Relaxed structures from a DFT study of La on In's site in ZnInGaO4 (R3m); ordered model, neutral

They can include metastable forms, forms that only their symmetry keeps from distorting, and reference structures, such as a clean host or a free molecule. Many lattices were held, and may come from another functional.

A supercell with the defect (9 Ga, 8 In, 1 La, 36 O and 9 Zn atoms), relaxed in r2SCAN:
63
Lattice="-4.9757 -8.6182 0 -9.9514 0 0 3.3171 -3.8303 -8.603" pbc="T T T"
Zn -8.291 -12.438 -8.595
Zn -9.942 -9.579 -8.595
Zn -3.315 -9.609 -8.572
Zn -5.005 -6.684 -8.572
Zn -1.627 -6.684 -8.588
Zn 1.66 -6.697 -8.602
Zn 0.005 -3.831 -8.602
O -4.994 -10.539 -8.051
O -6.649 -7.673 -8.051
O -3.309 -7.655 -8.103
O -1.643 -10.573 -8.018
O -8.287 -10.529 -8.048
O 0.008 -7.663 -8.044
O -5.003 -4.754 -8.018
O -1.657 -4.779 -8.045
O 1.685 -4.772 -8.024
O -3.332 -9.568 -6.151
O -4.976 -6.722 -6.151
Ga -11.605 -10.509 -6.075
Ga -8.286 -10.531 -6.082
Ga -4.985 -10.534 -6.085
O -9.935 -9.572 -6.12
O -6.635 -9.577 -6.086
Ga -9.948 -7.664 -6.073
Ga -6.639 -7.67 -6.085
Ga -3.316 -7.661 -6.097
O -8.292 -6.717 -6.12
O -1.661 -6.706 -6.106
Ga -8.319 -4.804 -6.072
Ga -4.951 -4.797 -6.075
Ga -1.659 -4.785 -6.073
O -3.304 -3.82 -6.121
O -0.011 -3.824 -6.12
O -6.639 -3.834 -5.882
O -11.611 -10.327 -4.157
O -4.797 -4.893 -4.157
O -9.957 -7.66 -4.123
O -6.633 -7.653 -4.138
O -3.315 -7.66 -4.139
O -8.472 -4.891 -4.146
O -1.66 -4.795 -4.123
O -3.32 -1.918 -4.134
O 0.008 -1.919 -4.138
In -6.634 -9.577 -3.077
La -6.635 -3.831 -3.065
In -13.288 -9.538 -3.039
In -9.927 -9.537 -3.028
In -11.613 -6.706 -3.045
In -8.312 -6.742 -3.025
In -4.952 -6.74 -3.039
In -9.995 -3.829 -3.025
In -3.27 -3.83 -3.028
O -11.613 -8.609 -1.961
O -8.27 -8.628 -1.973
O -4.988 -8.626 -1.993
O -9.963 -5.753 -1.972
O -3.309 -5.754 -1.961
O -1.655 -2.849 -1.973
O -6.626 -5.922 -1.926
O -8.441 -2.78 -1.927
O -4.823 -2.786 -1.942
Zn -4.979 -8.619 -0.042
Zn -9.957 -5.748 -0.012

A supercell with the defect (25 Ga, 24 In, 1 La, 100 O and 25 Zn atoms), relaxed in r2SCAN:
175
Lattice="-8.2929 -4.7879 8.603 0 9.5758 8.603 -8.2929 4.7879 -8.603" pbc="T T T"
Ga -9.981 3.813 -6.062
Ga -6.605 3.813 -6.062
Ga -8.293 6.737 -6.062
O -8.293 4.788 -5.874
O -10.138 3.723 -4.14
O -6.448 3.723 -4.14
O -8.293 6.918 -4.14
La -8.293 4.788 -3.052
In -13.28 1.908 -3.034
In -9.985 1.853 -3.031
In -6.601 1.853 -3.031
In -3.306 1.908 -3.034
In -11.681 4.79 -3.031
In -4.905 4.79 -3.031
In -9.989 7.721 -3.031
In -6.598 7.721 -3.031
In -8.293 10.547 -3.034
O -11.63 2.861 -1.967
O -4.957 2.862 -1.967
O -8.293 8.64 -1.967
O -8.293 2.677 -1.938
O -10.121 5.843 -1.938
O -6.465 5.843 -1.938
Zn -13.271 -0.003 0.004
Zn -3.316 -0.003 0.004
Zn -8.293 2.831 0.02
Zn -11.619 2.868 -0.003
Zn -4.967 2.868 -0.003
Zn -1.655 2.873 0.004
Zn -9.987 5.766 0.02
Zn -6.599 5.766 0.02
Zn -8.293 8.628 -0.003
Zn -6.632 11.494 0.004
O -8.293 4.788 0.495
O -13.274 1.912 0.553
O -9.969 1.898 0.559
O -6.617 1.898 0.559
O -3.312 1.912 0.553
O -11.634 4.781 0.559
O -4.952 4.781 0.559
O -9.958 7.685 0.559
O -6.628 7.684 0.559
O -8.293 10.54 0.553
Ga -11.602 -0.961 2.53
Ga -8.293 -0.963 2.524
Ga -4.984 -0.961 2.53
O -13.247 0.009 2.492
O -9.945 -0.005 2.508
O -6.641 -0.005 2.508
O -3.339 0.009 2.492
Ga -13.26 1.92 2.524
Ga -9.953 1.911 2.524
Ga -6.633 1.911 2.524
Ga -3.326 1.92 2.524
O -14.908 2.887 2.492
O -11.604 2.876 2.51
O -8.293 2.877 2.472
O -4.982 2.876 2.51
O -1.678 2.887 2.492
Ga -14.926 4.797 2.53
Ga -11.615 4.789 2.524
Ga -8.293 4.788 2.499
Ga -4.971 4.789 2.524
Ga -1.66 4.797 2.53
O -9.948 5.743 2.472
O -6.638 5.743 2.472
O -13.269 5.753 2.508
O -3.316 5.753 2.508
Ga -13.273 7.663 2.524
Ga -9.954 7.664 2.524
Ga -6.631 7.664 2.524
Ga -3.313 7.663 2.524
O -11.617 8.615 2.508
O -8.293 8.611 2.51
O -4.969 8.615 2.508
Ga -11.617 10.528 2.53
Ga -8.293 10.523 2.524
Ga -4.969 10.528 2.53
O -9.954 11.468 2.492
O -6.632 11.468 2.492
O -11.573 -0.965 4.486
O -8.293 -0.964 4.481
O -5.013 -0.965 4.486
O -13.258 1.921 4.475
O -9.94 1.917 4.47
O -6.646 1.917 4.47
O -3.328 1.921 4.475
O -14.915 4.824 4.486
O -11.602 4.797 4.47
O -8.293 4.788 4.457
O -4.984 4.797 4.47
O -1.671 4.824 4.486
O -9.955 7.649 4.47
O -6.63 7.649 4.47
O -13.274 7.663 4.481
O -3.312 7.664 4.481
O -11.635 10.505 4.486
O -8.293 10.521 4.475
O -4.951 10.505 4.486
In -11.598 2.88 5.544
In -8.293 2.878 5.548
In -4.988 2.88 5.544
In -9.947 5.742 5.548
In -6.639 5.742 5.548
In -8.293 8.604 5.544
In -8.293 -2.874 5.557
In -9.931 -0.002 5.558
In -6.655 -0.001 5.558
In -13.26 5.764 5.558
In -3.326 5.764 5.558
In -14.929 8.619 5.557
In -11.622 8.601 5.558
In -4.964 8.601 5.558
In -1.657 8.619 5.557
O -9.939 -1.918 6.633
O -6.647 -1.918 6.633
O -11.562 0.972 6.62
O -8.293 0.968 6.619
O -5.025 0.972 6.62
O -9.944 3.835 6.612
O -6.642 3.835 6.612
O -13.232 3.865 6.62
O -3.354 3.865 6.62
O -14.924 6.716 6.633
O -11.601 6.698 6.619
O -8.293 6.694 6.612
O -4.985 6.698 6.619
O -1.662 6.716 6.633
O -9.963 9.526 6.62
O -6.623 9.526 6.62
O -13.278 9.566 6.633
O -3.308 9.566 6.633
Zn -6.638 -1.915 8.607
Zn -11.597 0.962 8.593
Zn -8.293 0.965 8.591
Zn -4.989 0.962 8.593
Zn -13.258 3.839 8.592
Zn -9.948 3.833 8.586
Zn -6.638 3.832 8.586
Zn -3.328 3.839 8.592
Zn -11.604 6.699 8.591
Zn -8.293 6.699 8.586
Zn -4.982 6.699 8.591
Zn -1.661 6.706 8.607
Zn -9.954 9.562 8.592
Zn -6.632 9.562 8.592
O -8.293 -2.903 9.193
O -9.942 0.004 9.158
O -6.644 0.004 9.159
O -11.603 2.877 9.154
O -8.293 2.877 9.159
O -4.983 2.877 9.154
O -9.948 5.743 9.159
O -6.638 5.743 9.159
O -13.26 5.751 9.158
O -3.326 5.751 9.158
O -14.953 8.633 9.193
O -11.611 8.608 9.158
O -8.293 8.61 9.154
O -4.975 8.608 9.158
O -1.633 8.633 9.193
O -8.293 0.962 11.12
Ga -8.293 2.874 11.133
O -9.949 3.832 11.119
O -6.637 3.832 11.119
Ga -9.95 5.745 11.133
Ga -6.636 5.745 11.133
O -11.607 6.701 11.12
O -8.293 6.7 11.119
O -4.979 6.701 11.12
O -8.293 2.876 13.089
O -9.948 5.743 13.089
O -6.638 5.743 13.089
O -8.293 4.788 15.223
Zn -8.293 4.788 17.178

A supercell with the defect (9 Ga, 8 In, 1 La, 36 O and 9 Zn atoms), relaxed in HSE06:
63
Lattice="-4.9688 -8.6062 0 -9.9376 0 0 3.3125 -3.825 -8.6122" pbc="T T T"
Zn -8.28 -12.421 -8.608
Zn -9.929 -9.564 -8.608
Zn -3.313 -9.593 -8.587
Zn -4.996 -6.677 -8.588
Zn -1.629 -6.677 -8.605
O -3.305 -7.644 -8.097
O -1.644 -10.555 -8.015
O -8.277 -10.515 -8.047
O -4.986 -10.524 -8.05
O -6.639 -7.661 -8.049
O 0.005 -7.651 -8.043
O -4.995 -4.751 -8.015
O -1.656 -4.775 -8.044
O 1.68 -4.766 -8.022
Ga -11.591 -10.489 -6.077
Ga -8.275 -10.516 -6.083
Ga -4.98 -10.519 -6.085
O -9.921 -9.557 -6.117
O -6.627 -9.564 -6.086
O -3.331 -9.554 -6.144
Ga -9.935 -7.653 -6.073
Ga -6.63 -7.66 -6.085
Ga -3.313 -7.651 -6.094
O -8.282 -6.71 -6.117
O -4.97 -6.715 -6.144
O -1.661 -6.697 -6.1
Ga -8.311 -4.799 -6.074
Ga -4.941 -4.794 -6.077
Ga -1.658 -4.779 -6.073
O -3.299 -3.814 -6.118
O -0.014 -3.818 -6.117
O -6.63 -3.828 -5.884
O -11.596 -10.31 -4.16
O -4.789 -4.887 -4.16
O -9.944 -7.649 -4.121
O -6.625 -7.644 -4.137
O -3.312 -7.65 -4.133
O -8.463 -4.886 -4.15
O -1.659 -4.788 -4.121
O -3.315 -1.914 -4.133
O 0.005 -1.916 -4.137
In -6.626 -9.563 -3.081
In -11.598 -6.697 -3.051
La -6.627 -3.826 -3.098
In -13.271 -9.525 -3.043
In -9.914 -9.524 -3.035
In -8.302 -6.733 -3.031
In -4.946 -6.731 -3.043
In -9.982 -3.824 -3.031
In -3.266 -3.825 -3.035
O -11.597 -8.597 -1.971
O -8.26 -8.616 -1.985
O -4.982 -8.614 -2
O -9.95 -5.745 -1.982
O -3.305 -5.746 -1.971
O -4.824 -2.786 -1.958
O -1.654 -2.846 -1.985
O -6.619 -5.905 -1.942
O -8.423 -2.781 -1.943
Zn -4.973 -8.607 -0.04
Zn -9.944 -5.74 -0.014
Zn -1.656 -2.864 -0.002
Zn -3.31 0 -0.002

A supercell with the defect (9 Ga, 8 In, 1 La, 36 O and 9 Zn atoms), relaxed in PBEsol:
63
Lattice="-4.9748 -8.6167 0 -9.9497 0 0 3.3166 -3.8296 -8.5971" pbc="T T T"
Zn -8.29 -12.436 -8.587
Zn -9.942 -9.576 -8.587
Zn -3.317 -9.602 -8.568
Zn -5.001 -6.685 -8.568
Zn -1.632 -6.686 -8.587
Zn 1.658 -6.696 -8.591
Zn 0.003 -3.83 -8.591
O -3.308 -7.653 -8.089
O -1.646 -10.571 -8.014
O -8.285 -10.526 -8.044
O -4.994 -10.535 -8.047
O -6.646 -7.672 -8.047
O 0.004 -7.66 -8.041
O -5.004 -4.755 -8.013
O -1.658 -4.782 -8.041
O 1.685 -4.77 -8.018
Ga -11.604 -10.505 -6.07
Ga -8.285 -10.529 -6.076
Ga -4.985 -10.532 -6.078
O -9.933 -9.57 -6.119
O -6.635 -9.576 -6.075
O -3.334 -9.567 -6.145
Ga -9.948 -7.663 -6.066
Ga -6.638 -7.669 -6.078
Ga -3.317 -7.66 -6.087
O -8.291 -6.718 -6.119
O -4.977 -6.722 -6.144
O -1.662 -6.705 -6.095
Ga -8.319 -4.803 -6.067
Ga -4.949 -4.798 -6.07
Ga -1.659 -4.785 -6.066
O -3.303 -3.819 -6.12
O -0.013 -3.823 -6.12
O -6.638 -3.833 -5.862
O -11.609 -10.323 -4.154
O -4.795 -4.892 -4.154
O -9.955 -7.66 -4.115
O -3.317 -7.66 -4.129
O -6.634 -7.649 -4.129
O -8.473 -4.892 -4.144
O -1.661 -4.792 -4.115
O -3.323 -1.919 -4.126
O 0.008 -1.921 -4.129
In -6.635 -9.575 -3.074
La -6.635 -3.831 -3.09
In -13.286 -9.539 -3.031
In -9.927 -9.537 -3.02
In -11.613 -6.705 -3.042
In -8.311 -6.74 -3.017
In -4.954 -6.737 -3.031
In -9.993 -3.828 -3.017
In -3.272 -3.829 -3.02
O -11.612 -8.608 -1.957
O -8.268 -8.628 -1.967
O -4.989 -8.625 -1.988
O -9.962 -5.752 -1.969
O -3.311 -5.753 -1.957
O -1.656 -2.846 -1.966
O -6.627 -5.903 -1.926
O -8.426 -2.789 -1.927
O -4.838 -2.794 -1.944
Zn -4.979 -8.618 -0.039
Zn -9.956 -5.746 -0.011
